InAl3N2P2 (P3m1)

This crystal was modelled from GaAl3N2P2 (P3m1; itself made from AlN by substitution) by replacing Ga by In.

r2SCAN: meta-GGA DFT (VASP), gave the structure
HSE06: hybrid DFT (VASP), at the r2SCAN geometry
PBEsol: plane-wave DFT (VASP), relaxed for itself
PET-MAD-S 1.6: machine-learned potential, relaxed for itself

Computing times, on virtual CPUs of a shared Intel Xeon server
Method | k-points | One run
r2SCAN (VASP) | 9×9×2 | 2.2 min on 1 CPU
PBEsol (VASP) | 9×9×2 | 61 s on 1 CPU
LAK (VASP) | 9×9×2 | 2.9 min on 1 CPU
HSE06 (VASP) | 14×14×4 | 44 min on 16 CPUs
HSE12s (VASP) | 5×5×1 | 8.5 min on 1 CPU
PET-MAD-S 1.6 | n/a | under 1 s on 1 CPU
One run is the wall time to compute the 8-atom cell from scratch, at fixed geometry with those k-points, plus any analysis of its bands, orbitals and charges, which differs between methods. HSE06 (VASP) takes its exact exchange from every second k-point along each axis.

The formation energy's elemental references include orthorhombic P.

Band gap (eV): r2SCAN gives 0.02, HSE06 gives 0.41, PBEsol gives 0.00
Formation energy (eV/atom): r2SCAN gives −0.586, PBEsol gives −0.454, PET-MAD-S 1.6 gives −0.567
Volume per atom (Å³): r2SCAN gives 16.50, PBEsol gives 16.46, PET-MAD-S 1.6 gives 16.46
Bulk modulus (GPa): PET-MAD-S 1.6 gives 109

The r2SCAN gap is so narrow that the bands may be crossed or inverted.

At 0 K, PET-MAD-S 1.6 finds no imaginary vibration in a supercell of 32 atoms.

data_InAl3N2P2
_symmetry_space_group_name_H-M 'P3m1'
_symmetry_Int_Tables_number 156
_cell_length_a 3.59
_cell_length_b 3.59
_cell_length_c 11.832
_cell_angle_alpha 90
_cell_angle_beta 90
_cell_angle_gamma 120
loop_
_atom_site_label
_atom_site_fract_x
_atom_site_fract_y
_atom_site_fract_z
N1 0.3333 0.6667 0.9343
N2 0 0 0.6911
Al1 0.3333 0.6667 0.2528
Al2 0 0 0.5323
Al3 0 0 0.9747
P1 0.3333 0.6667 0.4516
P2 0 0 0.1738
In1 0.3333 0.6667 0.7495

In has 4 N at 2.18 to 2.19 Å.